Relaxed structures: Y4SiGeS2

In Y4SiGeS2, every Y atom was replaced by Sc or La. Each began in the structure of Y4SiGeS2, and the atoms and the lattice relaxed within its symmetry.

Y4SiGeS2 (I-4m2), relaxed in LDA (VASP):
{"group": "I-4m2", "cell": {"a": 5.588, "c": 11.178}, "sites": [["Ge", "2a", 0, 0, 0], ["S", "2b", 0, 0, 0.5], ["S", "2c", 0, 0.5, 0.25], ["Si", "2d", 0, 0.5, 0.75], ["Y", "4e", 0, 0, 0.2536], ["Y", "4f", 0, 0.5, 0.0026]]}

Y4SiGeS2 (I-4m2), relaxed in SCAN+rVV10 (VASP):
{"group": "I-4m2", "cell": {"a": 5.686, "c": 11.407}, "sites": [["Ge", "2a", 0, 0, 0], ["S", "2b", 0, 0, 0.5], ["S", "2c", 0, 0.5, 0.25], ["Si", "2d", 0, 0.5, 0.75], ["Y", "4e", 0, 0, 0.2507], ["Y", "4f", 0, 0.5, 0.0001]]}

Y4SiGeS2 (I-4m2), relaxed in HSEsol (our DFT code):
{"group": "I-4m2", "cell": {"a": 5.651, "c": 11.324}, "sites": [["Ge", "2a", 0, 0, 0], ["S", "2b", 0, 0, 0.5], ["S", "2c", 0, 0.5, 0.25], ["Si", "2d", 0, 0.5, 0.75], ["Y", "4e", 0, 0, 0.2515], ["Y", "4f", 0, 0.5, 0.0006]]}

Y4SiGeS2 (I-4m2), relaxed in HSE06 (our DFT code):
{"group": "I-4m2", "cell": {"a": 5.703, "c": 11.438}, "sites": [["Ge", "2a", 0, 0, 0], ["S", "2b", 0, 0, 0.5], ["S", "2c", 0, 0.5, 0.25], ["Si", "2d", 0, 0.5, 0.75], ["Y", "4e", 0, 0, 0.2507], ["Y", "4f", 0, 0.5, 0.5005]]}

Y4SiGeS2 (I-4m2), relaxed in rev-vdW-DF2 (CP2K):
{"group": "I-4m2", "cell": {"a": 5.687, "c": 11.387}, "sites": [["Ge", "2a", 0, 0, 0], ["S", "2b", 0, 0, 0.5], ["S", "2c", 0, 0.5, 0.25], ["Si", "2d", 0, 0.5, 0.75], ["Y", "4e", 0, 0, 0.2528], ["Y", "4f", 0, 0.5, 0.0009]]}

Sc4SiGeS2 (I-4m2), relaxed in PBEsol (our DFT code):
{"group": "I-4m2", "cell": {"a": 5.298, "c": 10.558}, "sites": [["Ge", "2a", 0, 0, 0], ["S", "2b", 0, 0, 0.5], ["S", "2c", 0, 0.5, 0.25], ["Sc", "4e", 0, 0, 0.2542], ["Sc", "4f", 0, 0.5, 0.0029], ["Si", "2d", 0, 0.5, 0.75]]}

Sc4SiGeS2 (I-4m2), relaxed in LDA (VASP):
{"group": "I-4m2", "cell": {"a": 5.251, "c": 10.463}, "sites": [["Ge", "2a", 0, 0, 0], ["S", "2b", 0, 0, 0.5], ["S", "2c", 0, 0.5, 0.25], ["Sc", "4e", 0, 0, 0.2547], ["Sc", "4f", 0, 0.5, 0.0034], ["Si", "2d", 0, 0.5, 0.75]]}

Sc4SiGeS2 (I-4m2), relaxed in SCAN+rVV10 (VASP):
{"group": "I-4m2", "cell": {"a": 5.346, "c": 10.678}, "sites": [["Ge", "2a", 0, 0, 0], ["S", "2b", 0, 0, 0.5], ["S", "2c", 0, 0.5, 0.25], ["Sc", "4e", 0, 0, 0.2517], ["Sc", "4f", 0, 0.5, 0.001], ["Si", "2d", 0, 0.5, 0.75]]}

Sc4SiGeS2 (I-4m2), relaxed in r2SCAN+SOC (our DFT code):
{"group": "I-4m2", "cell": {"a": 5.367, "c": 10.723}, "sites": [["Ge", "2a", 0, 0, 0], ["S", "2b", 0, 0, 0.5], ["S", "2c", 0, 0.5, 0.25], ["Sc", "4e", 0, 0, 0.2518], ["Sc", "4f", 0, 0.5, 0.0005], ["Si", "2d", 0, 0.5, 0.75]]}

Sc4SiGeS2 (I-4m2), relaxed in HSEsol (our DFT code):
{"group": "I-4m2", "cell": {"a": 5.309, "c": 10.606}, "sites": [["Ge", "2a", 0, 0, 0], ["S", "2b", 0, 0, 0.5], ["S", "2c", 0, 0.5, 0.25], ["Sc", "4e", 0, 0, 0.2524], ["Sc", "4f", 0, 0.5, 0.0011], ["Si", "2d", 0, 0.5, 0.75]]}

Sc4SiGeS2 (I-4m2), relaxed in HSE06 (our DFT code):
{"group": "I-4m2", "cell": {"a": 5.358, "c": 10.713}, "sites": [["Ge", "2a", 0, 0, 0], ["S", "2b", 0, 0, 0.5], ["S", "2c", 0, 0.5, 0.25], ["Sc", "4e", 0, 0, 0.2517], ["Sc", "4f", 0, 0.5, 0.0002], ["Si", "2d", 0, 0.5, 0.75]]}

Sc4SiGeS2 (I-4m2), relaxed in rev-vdW-DF2 (CP2K):
{"group": "I-4m2", "cell": {"a": 5.343, "c": 10.66}, "sites": [["Ge", "2a", 0, 0, 0], ["S", "2b", 0, 0, 0.5], ["S", "2c", 0, 0.5, 0.25], ["Sc", "4e", 0, 0, 0.2538], ["Sc", "4f", 0, 0.5, 0.0018], ["Si", "2d", 0, 0.5, 0.75]]}

La4SiGeS2 (I-4m2), relaxed in PBEsol (our DFT code):
{"group": "I-4m2", "cell": {"a": 5.976, "c": 12.036}, "sites": [["Ge", "2a", 0, 0, 0], ["La", "4e", 0, 0, 0.254], ["La", "4f", 0, 0.5, 0.0032], ["S", "2b", 0, 0, 0.5], ["S", "2c", 0, 0.5, 0.25], ["Si", "2d", 0, 0.5, 0.75]]}

La4SiGeS2 (I-4m2), relaxed in LDA (VASP):
{"group": "I-4m2", "cell": {"a": 5.933, "c": 11.958}, "sites": [["Ge", "2a", 0, 0, 0], ["La", "4e", 0, 0, 0.2544], ["La", "4f", 0, 0.5, 0.0036], ["S", "2b", 0, 0, 0.5], ["S", "2c", 0, 0.5, 0.25], ["Si", "2d", 0, 0.5, 0.75]]}

La4SiGeS2 (I-4m2), relaxed in r2SCAN+SOC (our DFT code):
{"group": "I-4m2", "cell": {"a": 6.079, "c": 12.244}, "sites": [["Ge", "2a", 0, 0, 0], ["La", "4e", 0, 0, 0.2515], ["La", "4f", 0, 0.5, 0.0008], ["S", "2b", 0, 0, 0.5], ["S", "2c", 0, 0.5, 0.25], ["Si", "2d", 0, 0.5, 0.75]]}

La4SiGeS2 (I-4m2), relaxed in HSEsol (our DFT code):
{"group": "I-4m2", "cell": {"a": 6.005, "c": 12.079}, "sites": [["Ge", "2a", 0, 0, 0], ["La", "4e", 0, 0, 0.2526], ["La", "4f", 0, 0.5, 0.0018], ["S", "2b", 0, 0, 0.5], ["S", "2c", 0, 0.5, 0.25], ["Si", "2d", 0, 0.5, 0.75]]}

La4SiGeS2 (I-4m2), relaxed in HSE06 (our DFT code):
{"group": "I-4m2", "cell": {"a": 6.062, "c": 12.193}, "sites": [["Ge", "2a", 0, 0, 0], ["La", "4e", 0, 0, 0.2518], ["La", "4f", 0, 0.5, 0.0008], ["S", "2b", 0, 0, 0.5], ["S", "2c", 0, 0.5, 0.25], ["Si", "2d", 0, 0.5, 0.75]]}

Sc4SiGeS2 (I-4m2), held on the lattice of Y4SiGeS2, relaxed in r2SCAN (our DFT code):
{"group": "I-4m2", "cell": {"a": 5.714, "c": 11.462}, "sites": [["Ge", "2a", 0, 0, 0], ["S", "2b", 0, 0, 0.5], ["S", "2c", 0, 0.5, 0.25], ["Sc", "4e", 0, 0, 0.2457], ["Sc", "4f", 0, 0.5, 0.5058], ["Si", "2d", 0, 0.5, 0.75]]}

Sc4SiGeS2 (I-4m2), held on the lattice of Y4SiGeS2, relaxed in PBEsol (our DFT code):
{"group": "I-4m2", "cell": {"a": 5.633, "c": 11.27}, "sites": [["Ge", "2a", 0, 0, 0], ["S", "2b", 0, 0, 0.5], ["S", "2c", 0, 0.5, 0.25], ["Sc", "4e", 0, 0, 0.2503], ["Sc", "4f", 0, 0.5, 0.5016], ["Si", "2d", 0, 0.5, 0.75]]}

Sc4SiGeS2 (I-4m2), held on the lattice of Y4SiGeS2, relaxed in LDA (VASP):
{"group": "I-4m2", "cell": {"a": 5.588, "c": 11.177}, "sites": [["Ge", "2a", 0, 0, 0], ["S", "2b", 0, 0, 0.5], ["S", "2c", 0, 0.5, 0.25], ["Sc", "4e", 0, 0, 0.2511], ["Sc", "4f", 0, 0.5, 0.5005], ["Si", "2d", 0, 0.5, 0.75]]}

Sc4SiGeS2 (I-4m2), held on the lattice of Y4SiGeS2, relaxed in r2SCAN+SOC (our DFT code):
{"group": "I-4m2", "cell": {"a": 5.714, "c": 11.462}, "sites": [["Ge", "2a", 0, 0, 0], ["S", "2b", 0, 0, 0.5], ["S", "2c", 0, 0.5, 0.25], ["Sc", "4e", 0, 0, 0.2457], ["Sc", "4f", 0, 0.5, 0.5058], ["Si", "2d", 0, 0.5, 0.75]]}

Sc4SiGeS2 (I-4m2), held on the lattice of Y4SiGeS2, relaxed in HSEsol (our DFT code):
{"group": "I-4m2", "cell": {"a": 5.651, "c": 11.324}, "sites": [["Ge", "2a", 0, 0, 0], ["S", "2b", 0, 0, 0.5], ["S", "2c", 0, 0.5, 0.25], ["Sc", "4e", 0, 0, 0.2468], ["Sc", "4f", 0, 0.5, 0.5047], ["Si", "2d", 0, 0.5, 0.75]]}

Sc4SiGeS2 (I-4m2), held on the lattice of Y4SiGeS2, relaxed in HSE06 (our DFT code):
{"group": "I-4m2", "cell": {"a": 5.703, "c": 11.438}, "sites": [["Ge", "2a", 0, 0, 0], ["S", "2b", 0, 0, 0.5], ["S", "2c", 0, 0.5, 0.25], ["Sc", "4e", 0, 0, 0.2456], ["Sc", "4f", 0, 0.5, 0.5063], ["Si", "2d", 0, 0.5, 0.75]]}
